Relaxed structures: Mn3Zn11

Biaxial strain was applied to Mn3Zn11 in the (001) plane. Positive strain is tensile. The atoms and the rest of the lattice relaxed, so that the only stress is the imposed one.

Mn3Zn11 (Immm), spin-polarized, relaxed in r2SCAN (doubtful):
{"group": "Immm", "cell": {"a": 2.733, "b": 11.743, "c": 12.765}, "sites": [["Mn", "2a", 0, 0, 0], ["Mn", "4i", 0, 0, 0.3208], ["Zn", "2d", 0, 0.5, 0], ["Zn", "4h", 0, 0.2835, 0.5], ["Zn", "8l", 0, 0.3069, 0.1512], ["Zn", "8l", 0, 0.3946, 0.3349]]}

Mn3Zn11 (Immm), -1% biaxial strain in the (001) plane, spin-polarized, relaxed in PBEsol:
{"group": "Immm", "cell": {"a": 2.629, "b": 11.527, "c": 12.698}, "sites": [["Mn", "2a", 0, 0, 0], ["Mn", "4i", 0, 0, 0.3178], ["Zn", "2d", 0, 0.5, 0], ["Zn", "4h", 0, 0.2965, 0.5], ["Zn", "8l", 0, 0.3167, 0.1399], ["Zn", "8l", 0, 0.3935, 0.3297]]}

Mn3Zn11 (Immm), -1% biaxial strain in the (001) plane, spin-polarized, relaxed in r2SCAN (doubtful):
{"group": "Immm", "cell": {"a": 2.704, "b": 11.623, "c": 12.836}, "sites": [["Mn", "2a", 0, 0, 0], ["Mn", "4i", 0, 0, 0.3208], ["Zn", "2d", 0, 0.5, 0], ["Zn", "4h", 0, 0.2834, 0.5], ["Zn", "8l", 0, 0.3066, 0.1517], ["Zn", "8l", 0, 0.3943, 0.3349]]}

Mn3Zn11 (Immm), -2% biaxial strain in the (001) plane, spin-polarized, relaxed in PBEsol:
{"group": "Immm", "cell": {"a": 2.603, "b": 11.41, "c": 12.775}, "sites": [["Mn", "2a", 0, 0, 0], ["Mn", "4i", 0, 0, 0.3177], ["Zn", "2d", 0, 0.5, 0], ["Zn", "4h", 0, 0.2962, 0.5], ["Zn", "8l", 0, 0.316, 0.1406], ["Zn", "8l", 0, 0.393, 0.3298]]}

Mn3Zn11 (Immm), -2% biaxial strain in the (001) plane, spin-polarized, relaxed in r2SCAN (doubtful):
{"group": "Immm", "cell": {"a": 2.677, "b": 11.505, "c": 12.911}, "sites": [["Mn", "2a", 0, 0, 0], ["Mn", "4i", 0, 0, 0.3208], ["Zn", "2d", 0, 0.5, 0], ["Zn", "4h", 0, 0.2833, 0.5], ["Zn", "8l", 0, 0.3065, 0.1519], ["Zn", "8l", 0, 0.3941, 0.3349]]}

Mn3Zn11 (Immm), -3% biaxial strain in the (001) plane, spin-polarized, relaxed in PBEsol:
{"group": "Immm", "cell": {"a": 2.576, "b": 11.294, "c": 12.858}, "sites": [["Mn", "2a", 0, 0, 0], ["Mn", "4i", 0, 0, 0.3175], ["Zn", "2d", 0, 0.5, 0], ["Zn", "4h", 0, 0.296, 0.5], ["Zn", "8l", 0, 0.3154, 0.1412], ["Zn", "8l", 0, 0.3926, 0.3298]]}

Mn3Zn11 (Immm), -3% biaxial strain in the (001) plane, spin-polarized, relaxed in r2SCAN (doubtful):
{"group": "Immm", "cell": {"a": 2.65, "b": 11.388, "c": 12.992}, "sites": [["Mn", "2a", 0, 0, 0], ["Mn", "4i", 0, 0, 0.3206], ["Zn", "2d", 0, 0.5, 0], ["Zn", "4h", 0, 0.2832, 0.5], ["Zn", "8l", 0, 0.3065, 0.1519], ["Zn", "8l", 0, 0.3938, 0.3349]]}

Mn3Zn11 (Immm), -3% biaxial strain in the (001) plane, other dimensions held, spin-polarized, relaxed in PBEsol:
{"group": "Immm", "cell": {"a": 2.576, "b": 11.294, "c": 12.625}, "sites": [["Mn", "2a", 0, 0, 0], ["Mn", "4i", 0, 0, 0.3178], ["Zn", "2d", 0, 0.5, 0], ["Zn", "4h", 0, 0.2947, 0.5], ["Zn", "8l", 0, 0.3153, 0.1419], ["Zn", "8l", 0, 0.3931, 0.3304]]}

Mn3Zn11 (Immm), -3% biaxial strain in the (001) plane, other dimensions held, spin-polarized, relaxed in r2SCAN (doubtful):
{"group": "Immm", "cell": {"a": 2.65, "b": 11.388, "c": 12.766}, "sites": [["Mn", "2a", 0, 0, 0], ["Mn", "4i", 0, 0, 0.3205], ["Zn", "2d", 0, 0.5, 0], ["Zn", "4h", 0, 0.2805, 0.5], ["Zn", "8l", 0, 0.3062, 0.1533], ["Zn", "8l", 0, 0.3941, 0.3359]]}
